Relaxed structures: SrCaCr2O8

In SrCaCr2O8, every Ca atom was replaced by Mg, Cd or Pb. Each began in the structure of SrCaCr2O8, and the atoms and the lattice relaxed within its symmetry.

SrCaCr2O8 (I-4m2), relaxed in PBEsol (our DFT code):
{"group": "I-4m2", "cell": {"a": 7.379, "c": 6.341}, "sites": [["Ca", "2d", 0, 0.5, 0.75], ["Cr", "2b", 0, 0, 0.5], ["Cr", "2c", 0, 0.5, 0.25], ["O", "8i", 0, 0.1791, 0.6546], ["O", "8i", 0, 0.3256, 0.0896], ["Sr", "2a", 0, 0, 0]]}

SrCaCr2O8 (I-4m2), relaxed in r2SCAN (our DFT code):
{"group": "I-4m2", "cell": {"a": 7.393, "c": 6.39}, "sites": [["Ca", "2d", 0, 0.5, 0.75], ["Cr", "2b", 0, 0, 0.5], ["Cr", "2c", 0, 0.5, 0.25], ["O", "8i", 0, 0.1785, 0.6531], ["O", "8i", 0, 0.3262, 0.0911], ["Sr", "2a", 0, 0, 0]]}

SrCaCr2O8 (I-4m2), relaxed in SCAN+rVV10 (VASP):
{"group": "I-4m2", "cell": {"a": 7.366, "c": 6.388}, "sites": [["Ca", "2d", 0, 0.5, 0.75], ["Cr", "2b", 0, 0, 0.5], ["Cr", "2c", 0, 0.5, 0.25], ["O", "8i", 0, 0.1803, 0.6542], ["O", "8i", 0, 0.3247, 0.0895], ["Sr", "2a", 0, 0, 0]]}

SrCaCr2O8 (I-4m2), relaxed in LAK (VASP):
{"group": "I-4m2", "cell": {"a": 7.412, "c": 6.452}, "sites": [["Ca", "2d", 0, 0.5, 0.75], ["Cr", "2b", 0, 0, 0.5], ["Cr", "2c", 0, 0.5, 0.25], ["O", "8i", 0, 0.1806, 0.6539], ["O", "8i", 0, 0.3252, 0.0892], ["Sr", "2a", 0, 0, 0]]}

SrCaCr2O8 (I-4m2), relaxed in CAM-B3LYP+SOC (our DFT code):
{"group": "I-4m2", "cell": {"a": 7.402, "c": 6.398}, "sites": [["Ca", "2d", 0, 0.5, 0.75], ["Cr", "2b", 0, 0, 0.5], ["Cr", "2c", 0, 0.5, 0.25], ["O", "8i", 0, 0.1762, 0.6515], ["O", "8i", 0, 0.3281, 0.0932], ["Sr", "2a", 0, 0, 0]]}

SrMgCr2O8 (I-4m2), unstable to distortion according to a learned potential, relaxed in PBEsol (our DFT code):
{"group": "I-4m2", "cell": {"a": 7.181, "c": 6.227}, "sites": [["Cr", "2b", 0, 0, 0.5], ["Cr", "2c", 0, 0.5, 0.25], ["Mg", "2d", 0, 0.5, 0.75], ["O", "8i", 0, 0.1872, 0.6541], ["O", "8i", 0, 0.3243, 0.0827], ["Sr", "2a", 0, 0, 0]]}

SrMgCr2O8 (I-4m2), unstable to distortion according to a learned potential, relaxed in r2SCAN (our DFT code):
{"group": "I-4m2", "cell": {"a": 7.189, "c": 6.262}, "sites": [["Cr", "2b", 0, 0, 0.5], ["Cr", "2c", 0, 0.5, 0.25], ["Mg", "2d", 0, 0.5, 0.75], ["O", "8i", 0, 0.1869, 0.6529], ["O", "8i", 0, 0.3251, 0.0836], ["Sr", "2a", 0, 0, 0]]}

SrMgCr2O8 (I-4m2), unstable to distortion according to a learned potential, relaxed in SCAN+rVV10 (VASP):
{"group": "I-4m2", "cell": {"a": 7.16, "c": 6.243}, "sites": [["Cr", "2b", 0, 0, 0.5], ["Cr", "2c", 0, 0.5, 0.25], ["Mg", "2d", 0, 0.5, 0.75], ["O", "8i", 0, 0.1893, 0.654], ["O", "8i", 0, 0.3242, 0.0808], ["Sr", "2a", 0, 0, 0]]}

SrMgCr2O8 (I-4m2), unstable to distortion according to a learned potential, relaxed in LAK (VASP):
{"group": "I-4m2", "cell": {"a": 7.22, "c": 6.319}, "sites": [["Cr", "2b", 0, 0, 0.5], ["Cr", "2c", 0, 0.5, 0.25], ["Mg", "2d", 0, 0.5, 0.75], ["O", "8i", 0, 0.1889, 0.6536], ["O", "8i", 0, 0.3246, 0.0814], ["Sr", "2a", 0, 0, 0]]}

SrMgCr2O8 (I-4m2), unstable to distortion according to a learned potential, relaxed in CAM-B3LYP+SOC (our DFT code):
{"group": "I-4m2", "cell": {"a": 7.196, "c": 6.262}, "sites": [["Cr", "2b", 0, 0, 0.5], ["Cr", "2c", 0, 0.5, 0.25], ["Mg", "2d", 0, 0.5, 0.75], ["O", "8i", 0, 0.1842, 0.6515], ["O", "8i", 0, 0.3267, 0.0857], ["Sr", "2a", 0, 0, 0]]}

SrCdCr2O8 (I-4m2), relaxed in PBEsol (our DFT code):
{"group": "I-4m2", "cell": {"a": 7.271, "c": 6.375}, "sites": [["Cd", "2d", 0, 0.5, 0.75], ["Cr", "2b", 0, 0, 0.5], ["Cr", "2c", 0, 0.5, 0.25], ["O", "8i", 0, 0.1825, 0.6539], ["O", "8i", 0, 0.3223, 0.0918], ["Sr", "2a", 0, 0, 0]]}

SrCdCr2O8 (I-4m2), relaxed in r2SCAN (our DFT code):
{"group": "I-4m2", "cell": {"a": 7.29, "c": 6.412}, "sites": [["Cd", "2d", 0, 0.5, 0.75], ["Cr", "2b", 0, 0, 0.5], ["Cr", "2c", 0, 0.5, 0.25], ["O", "8i", 0, 0.1818, 0.6525], ["O", "8i", 0, 0.3235, 0.0924], ["Sr", "2a", 0, 0, 0]]}

SrCdCr2O8 (I-4m2), relaxed in SCAN+rVV10 (VASP):
{"group": "I-4m2", "cell": {"a": 7.265, "c": 6.407}, "sites": [["Cd", "2d", 0, 0.5, 0.75], ["Cr", "2b", 0, 0, 0.5], ["Cr", "2c", 0, 0.5, 0.25], ["O", "8i", 0, 0.1836, 0.6539], ["O", "8i", 0, 0.322, 0.0909], ["Sr", "2a", 0, 0, 0]]}

SrCdCr2O8 (I-4m2), relaxed in LAK (VASP):
{"group": "I-4m2", "cell": {"a": 7.342, "c": 6.498}, "sites": [["Cd", "2d", 0, 0.5, 0.75], ["Cr", "2b", 0, 0, 0.5], ["Cr", "2c", 0, 0.5, 0.25], ["O", "8i", 0, 0.1825, 0.6534], ["O", "8i", 0, 0.3226, 0.0919], ["Sr", "2a", 0, 0, 0]]}

SrCdCr2O8 (I-4m2), relaxed in CAM-B3LYP+SOC (our DFT code):
{"group": "I-4m2", "cell": {"a": 7.295, "c": 6.427}, "sites": [["Cd", "2d", 0, 0.5, 0.75], ["Cr", "2b", 0, 0, 0.5], ["Cr", "2c", 0, 0.5, 0.25], ["O", "8i", 0, 0.1795, 0.6506], ["O", "8i", 0, 0.3251, 0.0949], ["Sr", "2a", 0, 0, 0]]}

SrPbCr2O8 (I-4m2), relaxed in PBEsol (our DFT code):
{"group": "I-4m2", "cell": {"a": 7.54, "c": 6.486}, "sites": [["Cr", "2b", 0, 0, 0.5], ["Cr", "2c", 0, 0.5, 0.25], ["O", "8i", 0, 0.1729, 0.6546], ["O", "8i", 0, 0.3266, 0.0954], ["Pb", "2d", 0, 0.5, 0.75], ["Sr", "2a", 0, 0, 0]]}

SrPbCr2O8 (I-4m2), relaxed in r2SCAN (our DFT code):
{"group": "I-4m2", "cell": {"a": 7.548, "c": 6.542}, "sites": [["Cr", "2b", 0, 0, 0.5], ["Cr", "2c", 0, 0.5, 0.25], ["O", "8i", 0, 0.1726, 0.6528], ["O", "8i", 0, 0.327, 0.0972], ["Pb", "2d", 0, 0.5, 0.75], ["Sr", "2a", 0, 0, 0]]}

SrPbCr2O8 (I-4m2), relaxed in SCAN+rVV10 (VASP):
{"group": "I-4m2", "cell": {"a": 7.506, "c": 6.535}, "sites": [["Cr", "2b", 0, 0, 0.5], ["Cr", "2c", 0, 0.5, 0.25], ["O", "8i", 0, 0.1748, 0.6541], ["O", "8i", 0, 0.3252, 0.0956], ["Pb", "2d", 0, 0.5, 0.75], ["Sr", "2a", 0, 0, 0]]}

SrPbCr2O8 (I-4m2), relaxed in LAK (VASP):
{"group": "I-4m2", "cell": {"a": 7.57, "c": 6.616}, "sites": [["Cr", "2b", 0, 0, 0.5], ["Cr", "2c", 0, 0.5, 0.25], ["O", "8i", 0, 0.1743, 0.6536], ["O", "8i", 0, 0.3256, 0.0963], ["Pb", "2d", 0, 0.5, 0.75], ["Sr", "2a", 0, 0, 0]]}

SrPbCr2O8 (I-4m2), relaxed in CAM-B3LYP+SOC (our DFT code):
{"group": "I-4m2", "cell": {"a": 7.581, "c": 6.556}, "sites": [["Cr", "2b", 0, 0, 0.5], ["Cr", "2c", 0, 0.5, 0.25], ["O", "8i", 0, 0.1699, 0.6509], ["O", "8i", 0, 0.3292, 0.0999], ["Pb", "2d", 0, 0.5, 0.75], ["Sr", "2a", 0, 0, 0]]}

SrPbCr2O8 (I-4m2), held on the lattice of SrCaCr2O8, relaxed in HSE06 (our DFT code):
{"group": "I-4m2", "cell": {"a": 7.424, "c": 6.385}, "sites": [["Cr", "2b", 0, 0, 0.5], ["Cr", "2c", 0, 0.5, 0.25], ["O", "8i", 0, 0.1736, 0.6538], ["O", "8i", 0, 0.3259, 0.0963], ["Pb", "2d", 0, 0.5, 0.75], ["Sr", "2a", 0, 0, 0]]}

SrPbCr2O8 (I-4m2), held on the lattice of SrCaCr2O8, relaxed in PBEsol (our DFT code):
{"group": "I-4m2", "cell": {"a": 7.379, "c": 6.341}, "sites": [["Cr", "2b", 0, 0, 0.5], ["Cr", "2c", 0, 0.5, 0.25], ["O", "8i", 0, 0.1763, 0.6569], ["O", "8i", 0, 0.3235, 0.0928], ["Pb", "2d", 0, 0.5, 0.75], ["Sr", "2a", 0, 0, 0]]}

SrPbCr2O8 (I-4m2), held on the lattice of SrCaCr2O8, relaxed in r2SCAN (our DFT code):
{"group": "I-4m2", "cell": {"a": 7.393, "c": 6.391}, "sites": [["Cr", "2b", 0, 0, 0.5], ["Cr", "2c", 0, 0.5, 0.25], ["O", "8i", 0, 0.1759, 0.6551], ["O", "8i", 0, 0.3241, 0.0945], ["Pb", "2d", 0, 0.5, 0.75], ["Sr", "2a", 0, 0, 0]]}

SrPbCr2O8 (I-4m2), held on the lattice of SrCaCr2O8, relaxed in SCAN+rVV10 (VASP):
{"group": "I-4m2", "cell": {"a": 7.365, "c": 6.389}, "sites": [["Cr", "2b", 0, 0, 0.5], ["Cr", "2c", 0, 0.5, 0.25], ["O", "8i", 0, 0.1778, 0.6565], ["O", "8i", 0, 0.3226, 0.0928], ["Pb", "2d", 0, 0.5, 0.75], ["Sr", "2a", 0, 0, 0]]}

SrPbCr2O8 (I-4m2), held on the lattice of SrCaCr2O8, relaxed in LAK (VASP):
{"group": "I-4m2", "cell": {"a": 7.41, "c": 6.452}, "sites": [["Cr", "2b", 0, 0, 0.5], ["Cr", "2c", 0, 0.5, 0.25], ["O", "8i", 0, 0.1776, 0.6561], ["O", "8i", 0, 0.3228, 0.0931], ["Pb", "2d", 0, 0.5, 0.75], ["Sr", "2a", 0, 0, 0]]}

SrPbCr2O8 (I-4m2), held on the lattice of SrCaCr2O8, relaxed in CAM-B3LYP+SOC (our DFT code):
{"group": "I-4m2", "cell": {"a": 7.402, "c": 6.398}, "sites": [["Cr", "2b", 0, 0, 0.5], ["Cr", "2c", 0, 0.5, 0.25], ["O", "8i", 0, 0.1735, 0.6533], ["O", "8i", 0, 0.3256, 0.0974], ["Pb", "2d", 0, 0.5, 0.75], ["Sr", "2a", 0, 0, 0]]}
